Crystal record: CsKAuAs (Ama2)

CsKAuAs was modelled from RbKAuAs (Ama2) by replacing Rb by Cs.

How was it computed?
Structure relaxed by HSE06 in our DFT code. Relaxed separately: r2SCAN (our DFT code) and r2SCAN+SOC (our DFT code).

Computing times, on virtual CPUs of a shared AMD EPYC server
Method | k-points | One run
HSE06 (our DFT code) | 4×4×4 | 2.3 min on 2 CPUs
r2SCAN (our DFT code) | 4×4×4 | 73 s on 1 CPU
r2SCAN+SOC (our DFT code) | 4×4×4 | 85 s on 2 CPUs
SCAN+rVV10 (VASP) | 4×4×4 | not given
HSEsol+SOC (our DFT code) | 3×3×3 | 3.2 min on 6 CPUs
One run is the wall time to compute the 8-atom cell from scratch, at fixed geometry with those k-points, plus any analysis of its bands, orbitals and charges, which differs between methods. Semilocal runs correct the energies, forces and stresses of HSEsol+SOC (our DFT code) for a coarse k-mesh, and a single run's time leaves them out.

What does the calculation predict?
Property | Method and value
Band gap (eV) | HSE06 gives 1.71, r2SCAN gives 1.44, r2SCAN+SOC gives 1.33
Formation energy (eV/atom) | HSE06 gives −0.527, r2SCAN gives −0.604, r2SCAN+SOC gives −0.600
Volume per atom (Å³) | HSE06 gives 34.42, r2SCAN gives 33.80, r2SCAN+SOC gives 33.73
Harmonic-mean electron mass (m_e) | r2SCAN gives 0.635, r2SCAN+SOC gives 0.670

What is known of its stability?
At 0 K, HSE06 finds no imaginary vibration at the zone centre, though the machine-learned potential PET-MAD-S 1.6 finds almost no stiffness against one strain.

Where are the atoms?
The crystal is orthorhombic (Ama2). Its primitive cell in POSCAR format:
CsKAuAs
1.0
6.6736 0 0
0 3.8861 5.3086
0 -3.8861 5.3086
K As Cs Au
2 2 2 2
Direct
0.25 0.5009 0.8129
0.75 0.8129 0.5009
0.25 0.0955 0.5734
0.75 0.5734 0.0955
0.25 0.8446 0.1504
0.75 0.1504 0.8446
0 0.3214 0.3214
0.5 0.3214 0.3214